Relaxed structures: ZrWTe4

In ZrWTe4, every Te atom was replaced by S or Se. Each began in the structure of ZrWTe4, and the atoms and the lattice relaxed within its symmetry.

ZrWTe4 (P2/m), unstable to distortion according to a learned potential, relaxed in rev-vdW-DF2 (VASP):
{"group": "P2/m", "cell": {"a": 6.433, "b": 3.724, "c": 6.761, "beta": 90.33}, "sites": [["Te", "2m", 0.3224, 0, 0.7235], ["Te", "2n", 0.1571, 0.5, 0.2652], ["W", "1a", 0, 0, 0], ["Zr", "1e", 0.5, 0.5, 0]]}

ZrWTe4 (P2/m), unstable to distortion according to a learned potential, relaxed in r2SCAN+rVV10 (VASP):
{"group": "P2/m", "cell": {"a": 6.48, "b": 3.75, "c": 6.833, "beta": 90.28}, "sites": [["Te", "2m", 0.3216, 0, 0.7307], ["Te", "2n", 0.1555, 0.5, 0.2578], ["W", "1a", 0, 0, 0], ["Zr", "1e", 0.5, 0.5, 0]]}

ZrWTe4 (P2/m), unstable to distortion according to a learned potential, relaxed in optB88-vdW (CP2K):
{"group": "P2/m", "cell": {"a": 6.585, "b": 3.815, "c": 6.94, "beta": 90.25}, "sites": [["Te", "2m", 0.3233, 0, 0.7333], ["Te", "2n", 0.1565, 0.5, 0.2566], ["W", "1a", 0, 0, 0], ["Zr", "1e", 0.5, 0.5, 0]]}

ZrWS4 (P2/m), unstable to distortion according to a learned potential, relaxed in optB88-vdW (CP2K):
{"group": "P2/m", "cell": {"a": 5.883, "b": 3.437, "c": 5.979, "beta": 90.22}, "sites": [["S", "2m", 0.263, 0, 0.3198], ["S", "2n", 0.2555, 0.5, 0.8482], ["W", "1a", 0, 0, 0], ["Zr", "1f", 0, 0.5, 0.5]]}

ZrWSe4 (P2/m), unstable to distortion according to a learned potential, relaxed in rev-vdW-DF2 (VASP):
{"group": "P2/m", "cell": {"a": 6.095, "b": 3.518, "c": 6.196, "beta": 90.01}, "sites": [["Se", "2m", 0.3219, 0, 0.2725], ["Se", "2n", 0.1548, 0.5, 0.7356], ["W", "1a", 0, 0, 0], ["Zr", "1e", 0.5, 0.5, 0]]}

ZrWSe4 (P2/m), unstable to distortion according to a learned potential, relaxed in optB88-vdW (CP2K):
{"group": "P2/m", "cell": {"a": 6.197, "b": 3.58, "c": 6.321, "beta": 90.04}, "sites": [["Se", "2m", 0.3222, 0, 0.2648], ["Se", "2n", 0.1539, 0.5, 0.743], ["W", "1a", 0, 0, 0], ["Zr", "1e", 0.5, 0.5, 0]]}
